Relaxed structures: MgZnSe2

In MgZnSe2, every Se atom was replaced by O or Te. Each began in the structure of MgZnSe2, and the atoms and the lattice relaxed within its symmetry.

MgZnSe2 (P3m1), relaxed in LDA (CP2K):
{"group": "P3m1", "cell": {"a": 4.059, "c": 6.674}, "sites": [["Mg", "1b", "1/3", "2/3", 0.9995], ["Se", "1b", "1/3", "2/3", 0.6134], ["Se", "1c", "2/3", "1/3", 0.1367], ["Zn", "1c", "2/3", "1/3", 0.5004]]}

MgZnTe2 (P3m1), relaxed in PBE (VASP):
{"group": "P3m1", "cell": {"a": 4.474, "c": 7.388}, "sites": [["Mg", "1b", "1/3", "2/3", 0.9988], ["Te", "1b", "1/3", "2/3", 0.6157], ["Te", "1c", "2/3", "1/3", 0.1361], ["Zn", "1c", "2/3", "1/3", 0.4994]]}

MgZnTe2 (P3m1), relaxed in LDA (CP2K):
{"group": "P3m1", "cell": {"a": 4.37, "c": 7.271}, "sites": [["Mg", "1b", "1/3", "2/3", 0.9955], ["Te", "1b", "1/3", "2/3", 0.6132], ["Te", "1c", "2/3", "1/3", 0.1405], ["Zn", "1c", "2/3", "1/3", 0.5008]]}
